Relaxed structures: Ba2Al

In Ba2Al, every Al atom was replaced by Mg, Ga or Sn. Each began in the structure of Ba2Al, and the atoms and the lattice relaxed within its symmetry.

Ba2Al (I4/mmm), relaxed in vdW-DF2 (VASP):
{"group": "I4/mmm", "cell": {"a": 4.326, "c": 15.119}, "sites": [["Al", "2a", 0, 0, 0], ["Ba", "4e", 0, 0, 0.3702]]}

Ba2Al (I4/mmm), relaxed in HSE06 (our DFT code):
{"group": "I4/mmm", "cell": {"a": 4.239, "c": 15.251}, "sites": [["Al", "2a", 0, 0, 0], ["Ba", "4e", 0, 0, 0.3746]]}

Ba2Al (I4/mmm), relaxed in LDA (SIESTA) (doubtful: it relaxed to a cell whose proportions differ from the given one's by over 8%):
{"group": "I4/mmm", "cell": {"a": 4.15, "c": 13.21}, "sites": [["Al", "2a", 0, 0, 0], ["Ba", "4e", 0, 0, 0.3653]]}

Ba2Mg (I4/mmm), relaxed in vdW-DF2 (VASP):
{"group": "I4/mmm", "cell": {"a": 4.452, "c": 15.42}, "sites": [["Ba", "4e", 0, 0, 0.3615], ["Mg", "2a", 0, 0, 0]]}

Ba2Mg (I4/mmm), relaxed in r2SCAN (our DFT code):
{"group": "I4/mmm", "cell": {"a": 4.412, "c": 15.587}, "sites": [["Ba", "4e", 0, 0, 0.365], ["Mg", "2a", 0, 0, 0]]}

Ba2Mg (I4/mmm), relaxed in HSE06 (our DFT code):
{"group": "I4/mmm", "cell": {"a": 4.413, "c": 15.693}, "sites": [["Ba", "4e", 0, 0, 0.3637], ["Mg", "2a", 0, 0, 0]]}

Ba2Mg (I4/mmm), relaxed in LDA (SIESTA) (doubtful: it relaxed to a cell whose proportions differ from the given one's by over 8%):
{"group": "I4/mmm", "cell": {"a": 4.305, "c": 13.199}, "sites": [["Ba", "4e", 0, 0, 0.3548], ["Mg", "2a", 0, 0, 0]]}

Ba2Ga (I4/mmm), relaxed in vdW-DF2 (VASP):
{"group": "I4/mmm", "cell": {"a": 4.283, "c": 15.145}, "sites": [["Ba", "4e", 0, 0, 0.3716], ["Ga", "2a", 0, 0, 0]]}

Ba2Ga (I4/mmm), relaxed in r2SCAN (our DFT code):
{"group": "I4/mmm", "cell": {"a": 4.168, "c": 15.195}, "sites": [["Ba", "4e", 0, 0, 0.3781], ["Ga", "2a", 0, 0, 0]]}

Ba2Ga (I4/mmm), relaxed in HSE06 (our DFT code):
{"group": "I4/mmm", "cell": {"a": 4.188, "c": 15.217}, "sites": [["Ba", "4e", 0, 0, 0.3765], ["Ga", "2a", 0, 0, 0]]}

Ba2Ga (I4/mmm), relaxed in LDA (SIESTA):
{"group": "I4/mmm", "cell": {"a": 4.066, "c": 13.48}, "sites": [["Ba", "4e", 0, 0, 0.3684], ["Ga", "2a", 0, 0, 0]]}

Ba2Sn (I4/mmm), relaxed in PBEsol (our DFT code) (doubtful):
{"group": "I4/mmm", "cell": {"a": 4.357, "c": 13.555}, "sites": [["Ba", "4e", 0, 0, 0.372], ["Sn", "2a", 0, 0, 0]]}

Ba2Sn (I4/mmm), relaxed in vdW-DF2 (VASP):
{"group": "I4/mmm", "cell": {"a": 4.507, "c": 14.78}, "sites": [["Ba", "4e", 0, 0, 0.3722], ["Sn", "2a", 0, 0, 0]]}

Ba2Sn (I4/mmm), relaxed in r2SCAN (our DFT code) (doubtful: it relaxed to a cell whose proportions differ from the given one's by over 8%):
{"group": "I4/mmm", "cell": {"a": 4.376, "c": 15.252}, "sites": [["Ba", "4e", 0, 0, 0.3798], ["Sn", "2a", 0, 0, 0]]}

Ba2Sn (I4/mmm), relaxed in HSE06 (our DFT code) (doubtful: it relaxed to a cell whose proportions differ from the given one's by over 8%):
{"group": "I4/mmm", "cell": {"a": 4.368, "c": 15.278}, "sites": [["Ba", "4e", 0, 0, 0.3791], ["Sn", "2a", 0, 0, 0]]}

Ba2Mg (I4/mmm), held on the lattice of Ba2Al, relaxed in PBEsol (our DFT code):
{"group": "I4/mmm", "cell": {"a": 4.151, "c": 14.365}, "sites": [["Ba", "4e", 0, 0, 0.3591], ["Mg", "2a", 0, 0, 0]]}

Ba2Mg (I4/mmm), held on the lattice of Ba2Al, relaxed in vdW-DF2 (VASP):
{"group": "I4/mmm", "cell": {"a": 4.326, "c": 15.122}, "sites": [["Ba", "4e", 0, 0, 0.3604], ["Mg", "2a", 0, 0, 0]]}

Ba2Mg (I4/mmm), held on the lattice of Ba2Al, relaxed in r2SCAN (our DFT code):
{"group": "I4/mmm", "cell": {"a": 4.245, "c": 15.196}, "sites": [["Ba", "4e", 0, 0, 0.363], ["Mg", "2a", 0, 0, 0]]}

Ba2Mg (I4/mmm), held on the lattice of Ba2Al, relaxed in HSE06 (our DFT code):
{"group": "I4/mmm", "cell": {"a": 4.24, "c": 15.236}, "sites": [["Ba", "4e", 0, 0, 0.3621], ["Mg", "2a", 0, 0, 0]]}

Ba2Mg (I4/mmm), held on the lattice of Ba2Al, relaxed in LDA (SIESTA) (doubtful: it relaxed to a cell whose proportions differ from the given one's by over 8%):
{"group": "I4/mmm", "cell": {"a": 4.149, "c": 13.211}, "sites": [["Ba", "4e", 0, 0, 0.3543], ["Mg", "2a", 0, 0, 0]]}
